Crystal record: Ca2AgCu3P4 (P-4m2)

The starting structure is a calculated one from the Alexandria database (agm004528286).

Structure relaxed by r2SCAN in the program VASP. Also run on that structure: TASK (VASP). Relaxed separately: PBEsol (VASP) and the machine-learned potential MACE-MPA-0.

Computing times, on virtual CPUs of a shared Intel Xeon server
Method | k-points | One run
r2SCAN (VASP) | 8×8×3 | 5.6 min on 2 CPUs
PBEsol (VASP) | 8×8×3 | 2.4 min on 1 CPU
r2SCAN+SOC (VASP) | 8×8×3 | 12 min on 16 CPUs
TASK (VASP) | 8×8×3 | 12 min on 2 CPUs
HSE06 (VASP) | 8×8×4 | 17 min on 16 CPUs
HSEsol (VASP) | 8×8×4 | 23 min on 16 CPUs
MACE-MPA-0 | n/a | under 1 s on 1 CPU
One run is the wall time to compute the 10-atom cell from scratch, at fixed geometry with those k-points, plus any analysis of its bands, orbitals and charges, which differs between methods. HSE06 (VASP) takes its exact exchange from every second k-point along each axis. HSEsol (VASP) takes its exact exchange from every second k-point along each axis.

The formation energy's elemental references include orthorhombic P. Optical values are for the mean permittivity over polarisations, from direct transitions, broadened by 0.1 eV or more, and lack excitons, local fields and phonons. They have a k-mesh of their own (12×12×4), which can leave them a few per cent off. Free electrons have Gaussian fillings of 0.2 eV here, and an assumed damping of 0.1 eV. In tests on known metals, the reflectance of orange or red light was typically 5 points off, but up to 30 in coloured ones such as copper and gold. In tests on known crystals, the index and extinction at 193 nm were typically 0.1 off, and at times 0.6. TASK is a meta-GGA for band gaps, whose exchange depends strongly on the kinetic energy density, with LDA correlation. The density of states is a broadened average over interpolated bands, and can be 20% or more from the value at the Fermi level itself.

The crystal is tetragonal (P-4m2). Its primitive cell in POSCAR format:
Ca2AgCu3P4
1.0
4.0818 0 0
0 4.0818 0
0 0 9.9694
P Ca Cu Ag
4 2 3 1
Direct
0.5 0.5 0.5
0 0 0.5
0 0.5 0.8518
0.5 0 0.1482
0 0.5 0.2541
0.5 0 0.7459
0 0 0
0 0.5 0.6226
0.5 0 0.3774
0.5 0.5 0

Formation energy (eV/atom): r2SCAN gives −0.555, PBEsol gives −0.546, MACE-MPA-0 gives −0.501
Reflectance at 589 nm (%): r2SCAN gives 28.1, PBEsol gives 41.8, TASK gives 23.4
Refractive index at 589 nm: r2SCAN gives 2.75, PBEsol gives 3.44, TASK gives 1.85
Extinction coefficient at 193 nm: r2SCAN gives 1.90, PBEsol gives 1.95, TASK gives 1.77
Bulk modulus (GPa): PBEsol gives 100, MACE-MPA-0 gives 81
Density of states within 0.4 eV of E_F (states/eV per atom): r2SCAN gives 0.31, PBEsol gives 0.30, TASK gives 0.30
Shear modulus (GPa): PBEsol gives 36, MACE-MPA-0 gives 28

At 0 K, PBEsol finds no imaginary vibration at the zone centre.